Relaxed structures: ZrSn3S8

Sheets with different numbers of layers were taken from layered ZrSn3S8, stacked as in the bulk. Each sheet stands free in vacuum, and its atoms and in-plane lattice relaxed.

ZrSn3S8 (P2/m), relaxed in r2SCAN+D3(BJ) (VASP):
{"group": "P2/m", "cell": {"a": 8.629, "b": 3.657, "c": 8.775, "beta": 94.08}, "sites": [["S", "2m", 0.045, 0, 0.7125], ["S", "2m", 0.4578, 0, 0.791], ["S", "2n", 0.2071, 0.5, 0.0412], ["S", "2n", 0.2927, 0.5, 0.4623], ["Sn", "1a", 0, 0, 0], ["Sn", "2n", 0.252, 0.5, 0.7532], ["Zr", "1g", 0.5, 0, 0.5]]}

ZrSn3S8 (P2/m), relaxed in PBE+D3(BJ) (VASP):
{"group": "P2/m", "cell": {"a": 8.516, "b": 3.655, "c": 8.699, "beta": 95.42}, "sites": [["S", "2m", 0.0409, 0, 0.708], ["S", "2m", 0.4639, 0, 0.7935], ["S", "2n", 0.2122, 0.5, 0.0453], ["S", "2n", 0.2896, 0.5, 0.4569], ["Sn", "1a", 0, 0, 0], ["Sn", "2n", 0.2528, 0.5, 0.7527], ["Zr", "1g", 0.5, 0, 0.5]]}

A sheet of ZrSn3S8 (P2/m), 1 layer, relaxed in r2SCAN+D3(BJ) (VASP):
12
Lattice="12.7267 0 0 0 3.6619 0 0 0 15.9818" pbc="T T F"
S 8.506 0 6.497
S 5.298 1.831 6.547
S 11.698 1.831 6.512
S 2.142 0 6.563
Sn 9.556 1.831 7.941
Sn 0 0 7.991
Zr 6.363 0 7.991
Sn 3.171 1.831 8.041
S 10.585 0 9.418
S 7.428 1.831 9.435
S 4.221 0 9.484
S 1.028 1.831 9.47

A sheet of ZrSn3S8 (P2/m), 2 layers, relaxed in r2SCAN+D3(BJ) (VASP):
24
Lattice="12.7273 0 0 0 3.6614 0 0 0 21.7719" pbc="T T F"
S 8.496 0 6.418
S 11.681 1.831 6.438
S 2.117 0 6.475
S 5.285 1.831 6.45
Zr 6.347 0 7.898
Sn 12.708 0 7.917
Sn 3.157 1.831 7.942
Sn 9.539 1.831 7.868
S 10.565 0 9.345
S 7.402 1.831 9.35
S 4.206 0 9.383
S 1.017 1.831 9.388
S 2.033 0 12.389
S 8.401 0 12.427
S 5.222 1.831 12.384
S 11.564 1.831 12.422
Sn 3.082 1.831 13.83
Sn 6.258 0 13.855
Zr 12.62 0 13.874
Sn 9.428 1.831 13.903
S 4.122 0 15.296
S 0.954 1.831 15.322
S 7.285 1.831 15.333
S 10.47 0 15.354
